Relaxed structures: InGaSe3

In InGaSe3, one Ga atom in 6 was replaced by Al, Sn or Hg. All runs used one cell of 30 atoms, in which the atoms and the lattice relaxed.

InGaSe3 (C2/m), relaxed in rVV10:
{"group": "C2/m", "cell": {"a": 13.371, "b": 3.936, "c": 10.498, "beta": 95.33}, "sites": [["Ga", "4i", 0.0792, 0.5, 0.8058], ["In", "4i", 0.1574, 0, 0.3806], ["Se", "4i", 0.1072, 0.5, 0.2108], ["Se", "4i", 0.1382, 0.5, 0.5742], ["Se", "4i", 0.1499, 0, 0.9132]]}

InGaSe3 (C2/m), relaxed in HSE06+D3(BJ):
{"group": "C2/m", "cell": {"a": 13.035, "b": 3.824, "c": 10.199, "beta": 95.13}, "sites": [["Ga", "4i", 0.0785, 0.5, 0.8044], ["In", "4i", 0.1575, 0, 0.3806], ["Se", "4i", 0.1074, 0.5, 0.2121], ["Se", "4i", 0.1386, 0.5, 0.5738], ["Se", "4i", 0.1494, 0, 0.9108]]}

Al substituting for Ga in InGaSe3 (C2/m), 1 in 6, relaxed in r2SCAN+D3(BJ):
30
Lattice="6.6173 5.7682 0.0132 -6.6173 5.7682 -0.0132 -0.9036 0 10.4365" pbc="T T T"
Se -1.997 3.862 0.977
Se 4.6 5.768 0.988
Se -1.997 7.675 0.977
Ga -1.218 1.929 2.064
Al -1.247 5.768 2.117
Ga -1.218 9.608 2.064
Se 1.202 1.923 2.294
Se 1.156 5.768 2.318
Se 1.202 9.613 2.294
In 1.717 3.844 4.025
In -4.908 5.768 4.004
In 1.717 7.693 4.025
Se -2.253 1.917 4.422
Se -2.255 5.768 4.402
Se -2.253 9.62 4.422
Se 1.35 1.921 6.01
Se 1.352 5.768 6.018
Se 1.35 9.616 6.01
In -2.621 3.831 6.405
In 3.993 5.768 6.434
In -2.621 7.705 6.405
Se -2.098 1.922 8.144
Se -2.1 5.768 8.11
Se -2.098 9.614 8.144
Ga 0.32 1.923 8.367
Ga 0.317 5.768 8.361
Ga 0.32 9.614 8.367
Se -5.493 5.768 9.449
Se 1.113 3.848 9.465
Se 1.113 7.689 9.465

Al substituting for Ga in InGaSe3 (C2/m), 1 in 6, relaxed in rVV10:
30
Lattice="6.6877 5.9006 -0.0063 -6.6877 5.9006 0.0063 -0.9439 0 10.4564" pbc="T T T"
Se -2.06 3.962 0.926
Se 4.61 5.901 0.904
Se -2.06 7.839 0.926
Ga -1.236 1.975 2.022
Ga -1.236 9.827 2.022
Al -1.272 5.901 2.087
Se 1.243 1.97 2.196
Se 1.174 5.901 2.227
Se 1.243 9.831 2.196
In 1.74 3.933 3.981
In -4.95 5.901 3.971
In 1.74 7.868 3.981
Se -2.251 5.901 4.42
Se -2.256 1.953 4.452
Se -2.256 9.848 4.452
Se 1.312 1.962 5.998
Se 1.312 5.901 6.013
Se 1.312 9.839 5.998
In -2.686 3.915 6.464
In 3.992 5.901 6.491
In -2.686 7.886 6.464
Se -2.183 5.901 8.216
Se -2.175 1.97 8.261
Se -2.175 9.831 8.261
Ga 0.302 1.967 8.428
Ga 0.293 5.901 8.424
Ga 0.302 9.834 8.428
Se 1.144 3.937 9.543
Se 1.144 7.864 9.543
Se -5.54 5.901 9.552

Al substituting for Ga in InGaSe3 (C2/m), 1 in 6, relaxed in HSE06+D3(BJ):
30
Lattice="6.5157 5.7338 0.0104 -6.5157 5.7338 -0.0104 -0.8936 0 10.1619" pbc="T T T"
Se -2.001 3.843 0.911
Se 4.503 5.734 0.913
Se -2.001 7.625 0.911
Ga -1.192 1.918 1.977
Al -1.217 5.734 2.027
Ga -1.192 9.549 1.977
Se 1.219 1.915 2.154
Se 1.175 5.734 2.176
Se 1.219 9.553 2.154
In 1.707 3.822 3.875
In -4.809 5.734 3.851
In 1.707 7.646 3.875
Se -2.191 1.906 4.325
Se -2.187 5.734 4.308
Se -2.191 9.562 4.325
Se 1.295 1.908 5.831
Se 1.297 5.734 5.841
Se 1.295 9.56 5.831
In -2.605 3.81 6.282
In 3.909 5.734 6.308
In -2.605 7.658 6.282
Se -2.106 1.912 8.007
Se -2.107 5.734 7.979
Se -2.106 9.556 8.007
Ga 0.303 1.912 8.179
Ga 0.3 5.734 8.178
Ga 0.303 9.556 8.179
Se -5.385 5.734 9.246
Se 1.129 3.824 9.258
Se 1.129 7.644 9.258

Sn substituting for Ga in InGaSe3 (C2/m), 1 in 6, relaxed in r2SCAN+D3(BJ):
30
Lattice="6.5907 5.8047 0.0034 -6.5907 5.8047 -0.0034 -0.9147 0 10.4993" pbc="T T T"
Se -2.004 3.726 0.83
Se -2.004 7.883 0.83
Se 4.582 5.805 0.981
Sn -1.22 5.805 2.033
Ga -1.211 1.892 2.124
Ga -1.211 9.717 2.124
Se 1.385 5.805 2.226
Se 1.206 1.916 2.325
Se 1.206 9.693 2.325
In 1.715 3.862 4.049
In 1.715 7.748 4.049
In -4.948 5.805 4.119
Se -2.223 1.971 4.436
Se -2.223 9.638 4.436
Se -2.265 5.805 4.522
Se 1.324 5.805 6.008
Se 1.306 1.948 6.079
Se 1.306 9.661 6.079
In 4.005 5.805 6.412
In -2.64 3.857 6.539
In -2.64 7.752 6.539
Se -2.138 1.892 8.213
Se -2.138 9.717 8.213
Se -2.124 5.805 8.252
Ga 0.281 1.927 8.421
Ga 0.301 5.805 8.381
Ga 0.281 9.682 8.421
Se 1.081 3.873 9.499
Se -5.504 5.805 9.526
Se 1.081 7.736 9.499

Sn substituting for Ga in InGaSe3 (C2/m), 1 in 6, relaxed in rVV10:
30
Lattice="6.6699 5.9519 -0.0138 -6.6699 5.9519 0.0138 -0.9531 0 10.504" pbc="T T T"
Se -2.087 3.828 0.779
Se -2.087 8.076 0.779
Se 4.579 5.952 0.925
Sn -1.21 5.952 2.005
Ga -1.231 1.952 2.08
Se 1.479 5.952 2.097
Ga -1.231 9.951 2.08
Se 1.243 1.958 2.221
Se 1.243 9.945 2.221
In 1.763 3.962 3.975
In 1.763 7.941 3.975
In -5.008 5.952 4.093
Se -2.216 2.035 4.46
Se -2.216 9.868 4.46
Se -2.284 5.952 4.569
Se 1.292 5.952 5.972
Se 1.266 2.005 6.065
Se 1.266 9.898 6.065
In 4.02 5.952 6.431
In -2.726 3.964 6.609
In -2.726 7.94 6.609
Se -2.22 1.936 8.307
Se -2.22 9.968 8.307
Se -2.202 5.952 8.368
Ga 0.287 5.952 8.422
Ga 0.259 1.973 8.469
Ga 0.259 9.931 8.469
Se 1.109 3.968 9.562
Se -5.568 5.952 9.62
Se 1.109 7.936 9.562

Hg substituting for Ga in InGaSe3 (C2/m), 1 in 6, spin-polarized, relaxed in r2SCAN+D3(BJ):
30
Lattice="6.5488 5.8242 0.1391 -6.5488 5.8242 -0.1391 -0.7013 0 10.4161" pbc="T T T"
Se -1.962 3.642 0.801
Se -1.962 8.006 0.801
Se 4.821 5.824 1.013
Hg -0.99 5.824 1.639
Ga -1.071 1.915 2.075
Ga -1.071 9.734 2.075
Se 1.593 5.824 2.307
Se 1.351 1.929 2.371
Se 1.351 9.719 2.371
In 1.854 3.904 4.045
In -4.708 5.824 3.986
In 1.854 7.744 4.045
Se -2.067 1.973 4.396
Se -2.067 9.675 4.396
Se -2.104 5.824 4.504
Se 1.388 5.824 6.039
Se 1.381 1.964 6.073
Se 1.381 9.684 6.073
In -2.543 3.955 6.424
In 4.051 5.824 6.443
In -2.543 7.693 6.424
Se -2.073 1.932 8.068
Se -2.073 9.716 8.068
Se -2.078 5.824 8.249
Ga 0.339 1.951 8.376
Ga 0.348 5.824 8.382
Ga 0.339 9.697 8.376
Se -5.477 5.824 9.39
Se 1.109 3.883 9.516
Se 1.109 7.765 9.516

Hg substituting for Ga in InGaSe3 (C2/m), 1 in 6, spin-polarized, relaxed in rVV10:
30
Lattice="6.6236 5.9647 0.1051 -6.6236 5.9647 -0.1051 -0.7637 0 10.4325" pbc="T T T"
Se -2.052 3.755 0.763
Se -2.052 8.175 0.763
Se 4.819 5.965 0.901
Hg -1.027 5.965 1.701
Ga -1.116 1.962 2.024
Ga -1.116 9.968 2.024
Se 1.64 5.965 2.204
Se 1.373 1.978 2.268
Se 1.373 9.951 2.268
In 1.88 3.998 3.987
In -4.77 5.965 3.962
In 1.88 7.931 3.987
Se -2.076 2.027 4.422
Se -2.076 9.903 4.422
Se -2.123 5.965 4.547
Se 1.333 5.965 6.006
Se 1.331 2.009 6.053
Se 1.331 9.92 6.053
In -2.631 4.05 6.499
In 4.046 5.965 6.465
In -2.631 7.879 6.499
Se -2.159 1.977 8.18
Se -2.159 9.953 8.18
Ga 0.318 1.995 8.427
Se -2.174 5.965 8.366
Ga 0.315 5.965 8.433
Ga 0.318 9.934 8.427
Se -5.526 5.965 9.502
Se 1.137 3.979 9.579
Se 1.137 7.951 9.579
